Relaxed structures: VSe2

Sheets with different numbers of (001) layers were taken from layered VSe2, stacked as in the bulk. Each sheet stands free in vacuum, and its atoms and in-plane lattice relaxed.

VSe2 (Cmce), spin-polarized, relaxed in rVV10:
{"group": "Cmce", "cell": {"a": 3.389, "b": 5.85, "c": 25.45}, "sites": [["Se", "8f", 0, 0.1667, 0.3132], ["Se", "8f", 0, 0.1669, 0.4391], ["V", "8f", 0, 0.0004, 0.1236]]}

VSe2 (Cmce), spin-polarized, relaxed in r2SCAN+D3(BJ):
{"group": "Cmce", "cell": {"a": 3.335, "b": 5.759, "c": 25.541}, "sites": [["Se", "8f", 0, 0.1667, 0.3141], ["Se", "8f", 0, 0.1668, 0.4378], ["V", "8f", 0, 0.0003, 0.124]]}

A sheet of VSe2 (Cmce), 1 layer, spin-polarized, relaxed in rVV10:
3
Lattice="3.3717 -0.0049 0 -1.6816 2.9224 0 0 0 16.2038" pbc="T T F"
Se 1.688 0.97 6.489
V -1.68 2.922 8.1
Se 1.688 0.97 9.711

A sheet of VSe2 (Cmce), 1 layer, spin-polarized, relaxed in r2SCAN+D3(BJ):
3
Lattice="3.3298 -0.0048 0 -1.6608 2.8861 0 0 0 16.2038" pbc="T T F"
Se 1.667 0.958 6.517
V -1.66 2.885 8.1
Se 1.667 0.958 9.683

A sheet of VSe2 (Cmce), 2 layers, spin-polarized, relaxed in rVV10:
6
Lattice="3.3724 -0.0008 0 -1.6784 2.9251 0 0 0 22.6204" pbc="T T F"
Se 1.69 0.974 6.472
V -1.677 2.924 8.084
Se 1.689 0.974 9.689
Se -0.836 2.437 12.931
V 0.849 1.461 14.536
Se -0.835 2.437 16.148

A sheet of VSe2 (Cmce), 2 layers, spin-polarized, relaxed in r2SCAN+D3(BJ):
6
Lattice="3.3267 -0.0008 0 -1.6557 2.8854 0 0 0 22.6204" pbc="T T F"
Se 1.667 0.961 6.501
V -1.654 2.884 8.085
Se 1.666 0.961 9.665
Se -0.825 2.404 12.955
V 0.837 1.441 14.536
Se -0.824 2.404 16.119

A sheet of VSe2 (Cmce), 4 layers, spin-polarized, relaxed in rVV10:
12
Lattice="3.3758 -0.0004 0 -1.6798 2.9282 0 0 0 35.3328" pbc="T T F"
Se 1.655 0.997 6.455
V 3.34 0.02 8.067
Se 1.653 0.998 9.67
Se -0.823 2.432 12.902
V 0.863 1.455 14.511
Se -0.823 2.432 16.11
Se 2.519 0.496 19.223
V 0.833 1.473 20.822
Se 2.519 0.496 22.431
Se 0.043 1.93 25.663
V -1.644 2.907 27.266
Se 0.041 1.931 28.878

A sheet of VSe2 (Cmce), 4 layers, spin-polarized, relaxed in r2SCAN+D3(BJ):
12
Lattice="3.3269 -0.0004 0 -1.6555 2.8858 0 0 0 35.3328" pbc="T T F"
Se 1.587 1.007 6.484
V 3.249 0.045 8.068
Se 1.586 1.008 9.648
Se -0.795 2.387 12.917
V 0.866 1.425 14.499
Se -0.797 2.389 16.076
Se 2.469 0.497 19.257
V 0.806 1.46 20.834
Se 2.467 0.498 22.416
Se 0.086 1.877 25.685
V -1.577 2.84 27.265
Se 0.084 1.878 28.849
